Relaxed structures: TiHfCN

A uniaxial stress strained TiHfCN along [11-20]. Positive strain is tensile. The atoms and the rest of the lattice relaxed, so that the only stress is the imposed one.

TiHfCN (R-3m), -2% uniaxial strain along [11-20], relaxed in PBEsol:
{"group": "C2/m", "cell": {"a": 5.442, "b": 3.067, "c": 10.362, "beta": 100.22}, "sites": [["C", "4i", 0.1257, 0.5, 0.8791], ["Hf", "4i", 0.2491, 0.5, 0.2494], ["N", "4i", 0.1271, 0, 0.3837], ["Ti", "2a", 0, 0, 0], ["Ti", "2d", 0, 0.5, 0.5]]}

TiHfCN (R-3m), -1% uniaxial strain along [11-20], relaxed in PBEsol:
{"group": "C2/m", "cell": {"a": 5.431, "b": 3.098, "c": 10.334, "beta": 100.15}, "sites": [["C", "4i", 0.126, 0.5, 0.8789], ["Hf", "4i", 0.2494, 0.5, 0.2494], ["N", "4i", 0.1275, 0, 0.3837], ["Ti", "2a", 0, 0, 0], ["Ti", "2d", 0, 0.5, 0.5]]}

TiHfCN (R-3m), +1% uniaxial strain along [11-20], relaxed in PBEsol:
{"group": "C2/m", "cell": {"a": 5.409, "b": 3.161, "c": 10.282, "beta": 100.05}, "sites": [["C", "4i", 0.1266, 0.5, 0.8787], ["Hf", "4i", 0.2498, 0, 0.7506], ["N", "4i", 0.1283, 0, 0.3836], ["Ti", "2a", 0, 0, 0], ["Ti", "2d", 0, 0.5, 0.5]]}

TiHfCN (R-3m), +2% uniaxial strain along [11-20], relaxed in PBEsol:
{"group": "C2/m", "cell": {"a": 5.399, "b": 3.192, "c": 10.258, "beta": 100.02}, "sites": [["C", "4i", 0.1268, 0.5, 0.8786], ["Hf", "4i", 0.2494, 0, 0.7505], ["N", "4i", 0.1288, 0, 0.3836], ["Ti", "2a", 0, 0, 0], ["Ti", "2d", 0, 0.5, 0.5]]}

TiHfCN (R-3m), +2% uniaxial strain along [11-20], other dimensions held, relaxed in PBEsol:
{"group": "C2/m", "cell": {"a": 5.42, "b": 3.192, "c": 10.307, "beta": 100.1}, "sites": [["C", "4i", 0.1267, 0.5, 0.8785], ["Hf", "4i", 0.2494, 0, 0.7507], ["N", "4i", 0.1287, 0, 0.3835], ["Ti", "2a", 0, 0, 0], ["Ti", "2d", 0, 0.5, 0.5]]}
